Crystal record: Ag2CaCl4 (C2/m)

Ag2CaCl4 was derived from Li2CaBr4 (C2/m) by replacing Br by Cl, then replacing Li by Ag.

How was it computed?
Our DFT code relaxed the cell in r2SCAN, with our DFT code's soft PAW datasets, plane waves to 500 eV, Gaussian smearing of 0.02 eV. That geometry also served for G0W0@r2SCAN (VASP). A copy was also relaxed with PBEsol (our DFT code).

Computing times, on virtual CPUs of a shared AMD EPYC server
Method | k-points | One run
r2SCAN (our DFT code) | 6×6×4 | 49 s on 1 CPU
PBEsol (our DFT code) | 6×6×4 | 28 s on 1 CPU
r2SCAN+D3(BJ) (our DFT code) | 6×6×4 | 31 s on 1 CPU
DD-RSH-CAM (our DFT code) | 4×4×2 | 97 s on 1 CPU
HSE06 (VASP) | 4×4×2 | not given
G0W0@r2SCAN (VASP) | 4×4×2 | not given
evGW0@r2SCAN (VASP) | 4×4×2 | not given
G0W0+BSE (VASP) | 5×5×3 | not given
One run is the wall time to compute the 7-atom cell from scratch, at fixed geometry with those k-points, plus any analysis of its bands, orbitals and charges, which differs between methods. One run of DD-RSH-CAM (our DFT code) leaves out the run for its permittivity. The time of a method with +BSE in its name includes its semilocal bands and screening, but not the run whose gap it borrows.

The G0W0@r2SCAN gap is rough, as its basis and k-mesh aren't fully converged.

Where are the atoms?
data_Ag2CaCl4
_symmetry_space_group_name_H-M 'C2/m'
_symmetry_Int_Tables_number 12
_cell_length_a 12.119
_cell_length_b 4.198
_cell_length_c 7.343
_cell_angle_alpha 90
_cell_angle_beta 103.72
_cell_angle_gamma 90
loop_
_atom_site_label
_atom_site_fract_x
_atom_site_fract_y
_atom_site_fract_z
Ag1 0.3741 0 0.4337
Ca1 0 0 0
Cl1 0.1272 0 0.3644
Cl2 0.3781 0 0.0942

What does the calculation predict?
Property | Method and value
Band gap (eV) | r2SCAN gives 2.91, G0W0@r2SCAN gives 4.54, PBEsol gives 2.34
Formation energy (eV/atom) | r2SCAN gives −1.518, PBEsol gives −1.295
Volume per atom (Å³) | r2SCAN gives 25.92, PBEsol gives 25.04
Bulk modulus (GPa) | PBEsol gives 23
Harmonic-mean electron mass (m_e) | r2SCAN gives 0.454, PBEsol gives 0.412

In r2SCAN the gap is direct; the valence edge is mainly Cl p and Ag d. The self-consistent evGW0@r2SCAN in the program VASP gives a band gap of 4.78 eV. The hybrid DD-RSH-CAM in our DFT code disagrees on the band gap, giving 5.75 eV. The hybrid HSE06 in our DFT code has no result, as it relaxes the crystal to another structure. Excitons were added by the Bethe-Salpeter equation (G0W0+BSE, in VASP), on r2SCAN bands moved rigidly to the gap of G0W0@r2SCAN. In tests, such excitons' binding energies lay 10 to 90% above those of published calculations. The ions are held still. In a polar crystal their screening weakens the real binding, at times severalfold if it is well under 1 eV. The equation's k-mesh and limited bands can put its refractive index 5% off, or 10% near the absorption edge. Too narrow a borrowed gap puts the excitons too low by as much, and an index too high. In G0W0+BSE, the lowest direct exciton's binding energy is 0.91 eV, the lowest bright exciton's energy is 3.63 eV and the mean refractive index at 589 nm is 1.90. The binding energy counts from the smallest direct gap, and that exciton is bright.

What is known of its stability?
At 0 K, r2SCAN finds no imaginary vibration at the zone centre.